Orthorhombic Pb2SiGe3 from first principles

This crystal was built from Sn2SiGe3 (Imm2; itself made from Ge by substitution) by replacing Sn by Pb.

How was it computed?
r2SCAN: meta-GGA DFT (our DFT code), gave the structure
PBEsol: plane-wave DFT (our DFT code), relaxed for itself
SevenNet-l3i5: machine-learned potential, relaxed for itself
SOGGA11: plane-wave DFT (VASP), at the r2SCAN geometry

Computing times, on virtual CPUs of a shared AMD EPYC server
Method | k-points | One run
r2SCAN (our DFT code) | 10×10×10 | 3.1 min on 1 CPU
r2SCAN (VASP) | 10×10×10 | not given
PBEsol (our DFT code) | 10×10×10 | 2 min on 1 CPU
SOGGA11 (VASP) | 10×10×10 | not given
HSE06 (our DFT code) | 8×8×8 | 1.9 min on 8 CPUs
SevenNet-l3i5 | n/a | under 1 s on 1 CPU
One run is the wall time to compute the 6-atom cell from scratch, at fixed geometry with those k-points, plus any analysis of its bands, orbitals and charges, which differs between methods.

SOGGA11 is a GGA of the Minnesota family, which keeps the gradient expansion to second order and was otherwise fitted to molecules. The density of states is a broadened average over interpolated bands, and can be 20% or more from the value at the Fermi level itself.

Where are the atoms?
The crystal is orthorhombic (Imm2). Its primitive cell in extended XYZ format, in Å:
6
Lattice="0 -4.3212 0 -4.0891 0 0 2.0445 -2.1606 -9.5244" pbc="T T T"
Si -2.045 -4.321 -5.078
Ge -2.045 -2.161 -9.208
Ge 0 -4.321 -6.434
Ge 0 -2.161 -7.79
Pb 0 -2.161 -1.332
Pb -2.045 -2.161 -3.494

What is known of its stability?
At 0 K, SevenNet-l3i5 finds no imaginary vibration in a supercell of 24 atoms. In r2SCAN it is unstable against its elements.

What does the calculation predict?
Property | r2SCAN | PBEsol | SevenNet-l3i5 | SOGGA11
Formation energy (eV/atom) | 0.222 | 0.245 | 0.193 | n/a
Volume per atom (Å³) | 28.05 | 27.81 | 29.07 | n/a
Bulk modulus (GPa) | n/a | n/a | 50 | n/a
Density of states at E_F (states/eV per atom) | 0.20 | 0.32 | n/a | 0.31

It has no band gap in r2SCAN. It has none in HSE06 either.